Computed properties of MgCdZn3Se5 (R3m)

MgCdZn3Se5 was built from MgCdZn3S5 (R3m; itself made from ZnS by substitution) by replacing S by Se.

Method
PBEsol: plane-wave DFT (VASP), gave the structure
PET-OMat-S: machine-learned potential, relaxed for itself

Computing times, on virtual CPUs of a shared server
Method | k-points | One run
PBEsol (VASP) | 8×8×8 | 4 min on 2 CPUs
PET-OMat-S | n/a | under 1 s on 1 CPU
One run is the wall time to compute the 10-atom cell from scratch, at fixed geometry with those k-points, plus any analysis of its bands, orbitals and charges, which differs between methods.

Structure
Trigonal, R3m (No. 160, hexagonal axes), with a = 4.080 Å, c = 50.484 Å
Mg 3a (0, 0, 0.2659)
Se 3a (0, 0, 0.3170), 3a (0, 0, 0.9142), 3a (0, 0, 0.5173), 3a (0, 0, 0.7868), 3a (0, 0, 0.0471)
Zn 3a (0, 0, 0.8659), 3a (0, 0, 0.4688), 3a (0, 0, 0.9989)
Cd 3a (0, 0, 0.7349)

Mg has 4 Se at 2.53 to 2.58 Å; Zn has 4 Se at 2.43 to 2.48 Å; Cd has 4 Se at 2.59 to 2.62 Å.

Stability
At 0 K, PET-OMat-S finds no imaginary vibration in a supercell of 40 atoms.

Properties
Property | Method and value
Band gap (eV) | PBEsol gives 0.91
Formation energy (eV/atom) | PBEsol gives −0.732, PET-OMat-S gives −0.783
Volume per atom (Å³) | PBEsol gives 24.27, PET-OMat-S gives 25.51
Bulk modulus (GPa) | PET-OMat-S gives 50
Harmonic-mean electron mass (m_e) | PBEsol gives 0.096
Harmonic-mean hole mass (m_e) | PBEsol gives 0.31

In PBEsol the gap is direct; the valence edge is mainly Se p; the conduction edge is mainly Se s and Zn s. Local-orbital RPBE in the program SIESTA disagrees on the band gap, giving 1.40 eV.